Computed properties of Sr7Bi3O2 (I4/mmm)

The starting structure is a calculated one from the Alexandria database (agm005622790).

PBEsol: plane-wave DFT (our DFT code), gave the structure
HSE06: hybrid DFT (our DFT code), relaxed for itself
MACE-MPA-0: machine-learned potential, relaxed for itself
r2SCAN: meta-GGA DFT (our DFT code), relaxed for itself

Computing times, on virtual CPUs of a shared AMD EPYC server
Method | k-points | One run
PBEsol (our DFT code) | 6×6×6 | 54 s on 1 CPU
r2SCAN (our DFT code) | 6×6×6 | 53 s on 1 CPU
TM (VASP) | 6×6×6 | not given
HSE03 (our DFT code) | 6×6×6 | 61 s on 12 CPUs
HSE06 (our DFT code) | 6×6×6 | 60 s on 12 CPUs
MACE-MPA-0 | n/a | under 1 s on 1 CPU
One run is the wall time to compute the 12-atom cell from scratch, at fixed geometry with those k-points, plus any analysis of its bands, orbitals and charges, which differs between methods.

HSE06 tends to make a metal's bands too wide and its moments too large, so a GGA is often nearer to measurement. The density of states is a broadened average over interpolated bands, and can be 20% or more from the value at the Fermi level itself.

Tetragonal, I4/mmm (No. 139), with a = 4.991 Å, c = 28.345 Å
O 4e (0, 0, 0.0879)
Sr 2a (0, 0, 0), 4e (0, 0, 0.2019), 8g (0, 1/2, 0.0943)
Bi 2b (0, 0, 1/2), 4e (0, 0, 0.3210)

Property | PBEsol | HSE06 | MACE-MPA-0 | r2SCAN
Formation energy (eV/atom) | −1.544 | −1.573 | −1.550 | −1.694
Volume per atom (Å³) | 29.42 | 30.47 | 30.94 | 30.37
Bulk modulus (GPa) | 36 | n/a | 36 | 36
Density of states within 0.4 eV of E_F (states/eV per atom) | 0.41 | 0.34 | n/a | 0.39
Shear modulus (GPa) | 19 | n/a | 18 | 19
Debye temperature from elasticity (K) | 193 | n/a | 189 | 193
Highest phonon at Γ (cm⁻¹) | 280 | n/a | 215 | 285

It has no band gap in PBEsol, and the states at the Fermi level are mainly Sr d. It has none in HSE03 or HSE06 either.

At 0 K, PBEsol finds no imaginary vibration at the zone centre.